Relaxed structures: La3LuAg4O4

In La3LuAg4O4, every Ag atom was replaced by Li, Na, Cu or Au. Each began in the structure of La3LuAg4O4, and the atoms and the lattice relaxed within its symmetry.

La3LuAg4O4 (I4mm), relaxed in optPBE-vdW (VASP):
{"group": "I4mm", "cell": {"a": 5.69, "c": 15.353}, "sites": [["Ag", "2a", 0, 0, 0.4573], ["Ag", "2a", 0, 0, 0.9812], ["Ag", "4b", 0, 0.5, 0.0382], ["La", "2a", 0, 0, 0.6654], ["La", "4b", 0, 0.5, 0.3283], ["Lu", "2a", 0, 0, 0.1813], ["O", "8c", 0.2457, 0.2457, 0.2454]]}

La3LuAg4O4 (I4mm), relaxed in r2SCAN+D3(BJ) (our DFT code):
{"group": "I4mm", "cell": {"a": 5.591, "c": 15.308}, "sites": [["Ag", "2a", 0, 0, 0.4606], ["Ag", "2a", 0, 0, 0.9872], ["Ag", "4b", 0, 0.5, 0.0344], ["La", "2a", 0, 0, 0.6643], ["La", "4b", 0, 0.5, 0.3287], ["Lu", "2a", 0, 0, 0.1815], ["O", "8c", 0.2457, 0.2457, 0.2451]]}

La3LuAg4O4 (I4mm), relaxed in HSE06 (our DFT code):
{"group": "I4mm", "cell": {"a": 5.633, "c": 15.635}, "sites": [["Ag", "2a", 0, 0, 0.4628], ["Ag", "2a", 0, 0, 0.9858], ["Ag", "4b", 0, 0.5, 0.0329], ["La", "2a", 0, 0, 0.6676], ["La", "4b", 0, 0.5, 0.3262], ["Lu", "2a", 0, 0, 0.1832], ["O", "8c", 0.2459, 0.2459, 0.2456]]}

La3LuLi4O4 (I4mm), unstable to distortion according to a learned potential, relaxed in PBEsol (our DFT code):
{"group": "I4mm", "cell": {"a": 5.701, "c": 16.96}, "sites": [["La", "2a", 0, 0, 0.6767], ["La", "4b", 0, 0.5, 0.3168], ["Li", "2a", 0, 0, 0.4678], ["Li", "2a", 0, 0, 0.9878], ["Li", "4b", 0, 0.5, 0.0311], ["Lu", "2a", 0, 0, 0.191], ["O", "8c", 0.246, 0.246, 0.2453]]}

La3LuLi4O4 (I4mm), unstable to distortion according to a learned potential, relaxed in optPBE-vdW (VASP):
{"group": "I4mm", "cell": {"a": 5.775, "c": 17.035}, "sites": [["La", "2a", 0, 0, 0.6756], ["La", "4b", 0, 0.5, 0.3177], ["Li", "2a", 0, 0, 0.4689], ["Li", "2a", 0, 0, 0.9891], ["Li", "4b", 0, 0.5, 0.0298], ["Lu", "2a", 0, 0, 0.1896], ["O", "8c", 0.246, 0.246, 0.2455]]}

La3LuLi4O4 (I4mm), unstable to distortion according to a learned potential, relaxed in r2SCAN+D3(BJ) (our DFT code):
{"group": "I4mm", "cell": {"a": 5.719, "c": 17.1}, "sites": [["La", "2a", 0, 0, 0.6761], ["La", "4b", 0, 0.5, 0.3173], ["Li", "2a", 0, 0, 0.4696], ["Li", "2a", 0, 0, 0.9891], ["Li", "4b", 0, 0.5, 0.0292], ["Lu", "2a", 0, 0, 0.1909], ["O", "8c", 0.2454, 0.2454, 0.2454]]}

La3LuNa4O4 (I4mm), relaxed in PBEsol (our DFT code):
{"group": "I4mm", "cell": {"a": 5.791, "c": 19.302}, "sites": [["La", "2a", 0, 0, 0.6897], ["La", "4b", 0, 0.5, 0.3075], ["Lu", "2a", 0, 0, 0.2015], ["Na", "2a", 0, 0, 0.4507], ["Na", "2a", 0, 0, 0.9549], ["Na", "4b", 0, 0.5, 0.0531], ["O", "8c", 0.2452, 0.2452, 0.2455]]}

La3LuNa4O4 (I4mm), relaxed in optPBE-vdW (VASP):
{"group": "I4mm", "cell": {"a": 5.873, "c": 19.151}, "sites": [["La", "2a", 0, 0, 0.6879], ["La", "4b", 0, 0.5, 0.3089], ["Lu", "2a", 0, 0, 0.1995], ["Na", "2a", 0, 0, 0.4531], ["Na", "2a", 0, 0, 0.9581], ["Na", "4b", 0, 0.5, 0.051], ["O", "8c", 0.2452, 0.2452, 0.2454]]}

La3LuNa4O4 (I4mm), relaxed in r2SCAN+D3(BJ) (our DFT code):
{"group": "I4mm", "cell": {"a": 5.818, "c": 19.164}, "sites": [["La", "2a", 0, 0, 0.6882], ["La", "4b", 0, 0.5, 0.3086], ["Lu", "2a", 0, 0, 0.2002], ["Na", "2a", 0, 0, 0.4549], ["Na", "2a", 0, 0, 0.9609], ["Na", "4b", 0, 0.5, 0.0489], ["O", "8c", 0.2445, 0.2445, 0.2452]]}

La3LuCu4O4 (I4mm), unstable to distortion according to a learned potential, relaxed in PBEsol (our DFT code):
{"group": "I4mm", "cell": {"a": 5.437, "c": 14.799}, "sites": [["Cu", "2a", 0, 0, 0.4651], ["Cu", "2a", 0, 0, 0.994], ["Cu", "4b", 0, 0.5, 0.0278], ["La", "2a", 0, 0, 0.6578], ["La", "4b", 0, 0.5, 0.3338], ["Lu", "2a", 0, 0, 0.1777], ["O", "8c", 0.2474, 0.2474, 0.2455]]}

La3LuCu4O4 (I4mm), unstable to distortion according to a learned potential, relaxed in optPBE-vdW (VASP):
{"group": "I4mm", "cell": {"a": 5.598, "c": 14.819}, "sites": [["Cu", "2a", 0, 0, 0.4595], ["Cu", "2a", 0, 0, 0.9901], ["Cu", "4b", 0, 0.5, 0.0329], ["La", "2a", 0, 0, 0.6585], ["La", "4b", 0, 0.5, 0.3329], ["Lu", "2a", 0, 0, 0.1782], ["O", "8c", 0.2469, 0.2469, 0.2456]]}

La3LuCu4O4 (I4mm), unstable to distortion according to a learned potential, relaxed in r2SCAN+D3(BJ) (our DFT code):
{"group": "I4mm", "cell": {"a": 5.467, "c": 14.854}, "sites": [["Cu", "2a", 0, 0, 0.4647], ["Cu", "2a", 0, 0, 0.9957], ["Cu", "4b", 0, 0.5, 0.0277], ["La", "2a", 0, 0, 0.6573], ["La", "4b", 0, 0.5, 0.3337], ["Lu", "2a", 0, 0, 0.1782], ["O", "8c", 0.2471, 0.2471, 0.2453]]}

La3LuAu4O4 (I4mm), relaxed in PBEsol (our DFT code):
{"group": "I4mm", "cell": {"a": 5.553, "c": 14.823}, "sites": [["Au", "2a", 0, 0, 0.4536], ["Au", "2a", 0, 0, 0.9832], ["Au", "4b", 0, 0.5, 0.0389], ["La", "2a", 0, 0, 0.6609], ["La", "4b", 0, 0.5, 0.3315], ["Lu", "2a", 0, 0, 0.1792], ["O", "8c", 0.2462, 0.2462, 0.2456]]}

La3LuAu4O4 (I4mm), relaxed in optPBE-vdW (VASP):
{"group": "I4mm", "cell": {"a": 5.701, "c": 14.885}, "sites": [["Au", "2a", 0, 0, 0.4502], ["Au", "2a", 0, 0, 0.9666], ["Au", "4b", 0, 0.5, 0.0473], ["La", "2a", 0, 0, 0.6635], ["La", "4b", 0, 0.5, 0.3315], ["Lu", "2a", 0, 0, 0.1783], ["O", "8c", 0.2447, 0.2447, 0.2459]]}

La3LuAu4O4 (I4mm), relaxed in OFR2 (VASP):
{"group": "I4mm", "cell": {"a": 5.574, "c": 14.747}, "sites": [["Au", "2a", 0, 0, 0.4526], ["Au", "2a", 0, 0, 0.9754], ["Au", "4b", 0, 0.5, 0.0428], ["La", "2a", 0, 0, 0.662], ["La", "4b", 0, 0.5, 0.3319], ["Lu", "2a", 0, 0, 0.1778], ["O", "8c", 0.2454, 0.2454, 0.2457]]}

La3LuAu4O4 (I4mm), relaxed in r2SCAN+D3(BJ) (our DFT code):
{"group": "I4mm", "cell": {"a": 5.603, "c": 14.802}, "sites": [["Au", "2a", 0, 0, 0.4521], ["Au", "2a", 0, 0, 0.9722], ["Au", "4b", 0, 0.5, 0.0445], ["La", "2a", 0, 0, 0.6624], ["La", "4b", 0, 0.5, 0.332], ["Lu", "2a", 0, 0, 0.1783], ["O", "8c", 0.2446, 0.2446, 0.2455]]}

La3LuAu4O4 (I4mm), relaxed in HSE06 (our DFT code):
{"group": "I4mm", "cell": {"a": 5.628, "c": 15.061}, "sites": [["Au", "2a", 0, 0, 0.4543], ["Au", "2a", 0, 0, 0.9749], ["Au", "4b", 0, 0.5, 0.0412], ["La", "2a", 0, 0, 0.6645], ["La", "4b", 0, 0.5, 0.3299], ["Lu", "2a", 0, 0, 0.1802], ["O", "8c", 0.2453, 0.2453, 0.246]]}

La3LuLi4O4 (I4mm), held on the lattice of La3LuAg4O4, relaxed in r2SCAN (our DFT code):
{"group": "I4mm", "cell": {"a": 5.621, "c": 15.435}, "sites": [["La", "2a", 0, 0, 0.6687], ["La", "4b", 0, 0.5, 0.3253], ["Li", "2a", 0, 0, 0.4703], ["Li", "2a", 0, 0, 0.9857], ["Li", "4b", 0, 0.5, 0.0308], ["Lu", "2a", 0, 0, 0.1839], ["O", "8c", 0.2453, 0.2453, 0.2448]]}

La3LuLi4O4 (I4mm), held on the lattice of La3LuAg4O4, relaxed in PBEsol (our DFT code):
{"group": "I4mm", "cell": {"a": 5.557, "c": 15.245}, "sites": [["La", "2a", 0, 0, 0.6679], ["La", "4b", 0, 0.5, 0.3261], ["Li", "2a", 0, 0, 0.4682], ["Li", "2a", 0, 0, 0.9841], ["Li", "4b", 0, 0.5, 0.0332], ["Lu", "2a", 0, 0, 0.1827], ["O", "8c", 0.246, 0.246, 0.2446]]}

La3LuLi4O4 (I4mm), held on the lattice of La3LuAg4O4, relaxed in optPBE-vdW (VASP):
{"group": "I4mm", "cell": {"a": 5.69, "c": 15.353}, "sites": [["La", "2a", 0, 0, 0.6684], ["La", "4b", 0, 0.5, 0.3256], ["Li", "2a", 0, 0, 0.4681], ["Li", "2a", 0, 0, 0.9846], ["Li", "4b", 0, 0.5, 0.0327], ["Lu", "2a", 0, 0, 0.183], ["O", "8c", 0.2458, 0.2458, 0.2448]]}

La3LuLi4O4 (I4mm), held on the lattice of La3LuAg4O4, relaxed in r2SCAN+D3(BJ) (our DFT code):
{"group": "I4mm", "cell": {"a": 5.591, "c": 15.308}, "sites": [["La", "2a", 0, 0, 0.6676], ["La", "4b", 0, 0.5, 0.3264], ["Li", "2a", 0, 0, 0.4704], ["Li", "2a", 0, 0, 0.9853], ["Li", "4b", 0, 0.5, 0.0311], ["Lu", "2a", 0, 0, 0.1828], ["O", "8c", 0.2454, 0.2454, 0.2447]]}
